Trigonal PbBi3Fe3TiO12 from first principles

This crystal was derived from SrBi3Fe3TiO12 (R3) by replacing Sr by Pb.

HSE06: hybrid DFT (our DFT code), gave the structure
r2SCAN: meta-GGA DFT (our DFT code), relaxed for itself

Computing times, on virtual CPUs of a shared AMD EPYC server
Method | k-points | One run
HSE06 (our DFT code) | 7×7×7 | 2.8 min on 16 CPUs
r2SCAN (our DFT code) | 7×7×7 | 5.4 min on 4 CPUs
r2SCAN (our DFT code, second run) | 7×7×7 | 3.4 min on 4 CPUs
PBEsol+DMFT (w2dynamics) | 8×8×8 | not given
One run is the wall time to compute the 20-atom cell from scratch, at fixed geometry with those k-points, plus any analysis of its bands, orbitals and charges, which differs between methods. DMFT's k-points and times are for primitive cells, which can have fewer atoms, and one run covers its bands and all the iterations of its loop.

Spin-orbit coupling is left out of the properties listed below, though the crystal holds Bi and Pb. Bulk PbBi3Fe3TiO12 was computed with parallel spins. At its relaxed geometry under PBEsol, the lower of two antiparallel starts ends within 15 meV per magnetic atom, so the true order is left open. That test may not hold for HSE06, which finds much larger moments.

Method | Band gap (eV) | Formation energy (eV/atom) | Spin moment per atom (μB) | Volume per atom (Å³)
HSE06 | 3.08 | −1.628 | 0.75 | 12.68
r2SCAN | 1.13 | −1.704 | 0.75 | 12.65

PBEsol in our DFT code disagrees on the band gap, giving 0.00 eV. BEEF-vdW typically makes a semiconductor's gap 0.9 eV too narrow. BEEF-vdW in the program VASP disagrees on the band gap, giving 0.14 eV. Dynamical mean-field theory (PBEsol+DMFT in w2dynamics; U = 7.2 eV and J = 0.82 eV on Fe d; a static U of 8 eV on O p) describes the paramagnet at 600 K. Such results depend on U and J, and a gap is typically 0.6 eV off. The paramagnet is an insulator, whose states are 42% Fe d just below the gap and 2% just above. It has a gap of about 2.4 eV and unscreened d moments of up to 4.7 μB.

At 0 K, the machine-learned potential MACE-MPA-0 finds no imaginary vibration in a supercell of 80 atoms.

The crystal is trigonal (R3). Its primitive cell in extended XYZ format, in Å:
20
Lattice="-5.5961 0 0 2.798 -4.8463 0 2.798 1.6154 9.3523" pbc="T T T"
O -2.523 -3.233 2.047
O 1.26 -1.045 2.047
O -1.535 -0.569 2.047
O -3.958 0.566 4.321
O -0.329 -1.701 4.321
O 1.489 -3.711 4.321
O 3.959 -2.66 6.677
O 1.313 -2.098 6.677
O -2.474 -0.088 6.677
O -1.203 -0.944 9.035
O -0.216 1.513 9.035
O 1.419 -0.569 9.035
Ti -2.798 -1.615 1.211
Fe 0 -3.231 5.815
Fe 2.798 -1.615 8.181
Fe 0 0 3.407
Pb 0 0 0.173
Bi 0 -3.231 2.775
Bi 2.798 -1.615 5.09
Bi 0 0 7.431